Crystal record: BaPbF4 (R-3m)

BaPbF4 was built from SrPbF4 (R-3m; itself made from SrF2 by substitution) by replacing Sr by Ba.

Method
The geometry is from PBE (GPAW, 600 eV cutoff) under symmetry constraints. Single-point runs followed with G0W0@PBEsol (VASP). Values from the machine-learned potential SevenNet-l3i5 and r2SCAN (VASP) follow a separate relaxation.

Computing times, on virtual CPUs of a shared server
Method | k-points | One run
PBE (GPAW) | 7×7×7 | 3.7 min on 2 CPUs
r2SCAN (VASP) | 7×7×7 | not given
PBE0@PBE (GPAW) | 4×4×4 | 7.7 min on 2 CPUs
G0W0@PBEsol (VASP) | 3×3×3 | not given
SevenNet-l3i5 | n/a | under 1 s on 1 CPU
One run is the wall time to compute the 6-atom cell from scratch, at fixed geometry with those k-points, plus any analysis of its bands, orbitals and charges, which differs between methods.

The G0W0@PBEsol k-mesh misses a band edge, which was reached by a step of 0.39 eV along the PBE bands. Spin-orbit coupling is left out of the properties listed below, though the crystal holds Pb.

Structure
Trigonal, R-3m (No. 166, hexagonal axes), with a = 4.348 Å, c = 21.106 Å
F 6c (0, 0, 0.1220), 6c (0, 0, 0.3713)
Ba 3b (0, 0, 1/2)
Pb 3a (0, 0, 0)

Ba has 8 F at 2.68 to 2.72 Å; Pb has 8 F at 2.58 to 2.63 Å.

Stability
At 0 K, PBE finds no imaginary vibration at the zone centre.

Properties
Property | Method and value
Band gap (eV) | PBE gives 4.67, G0W0@PBEsol gives 7.01, r2SCAN gives 5.07
Formation energy (eV/atom) | PBE gives −3.101, SevenNet-l3i5 gives −3.175, r2SCAN gives −3.396
Volume per atom (Å³) | PBE gives 19.19, SevenNet-l3i5 gives 19.27, r2SCAN gives 18.40
Bulk modulus (GPa) | PBE gives 60, SevenNet-l3i5 gives 62
Harmonic-mean electron mass (m_e) | PBE gives 0.623
Shear modulus (GPa) | PBE gives 22, SevenNet-l3i5 gives 24
Debye temperature from elasticity (K) | PBE gives 240, SevenNet-l3i5 gives 247
Highest TO phonon at Γ (cm⁻¹) | PBE gives 282, SevenNet-l3i5 gives 287

In PBE the gap is indirect; the valence edge is mainly F p and Pb s.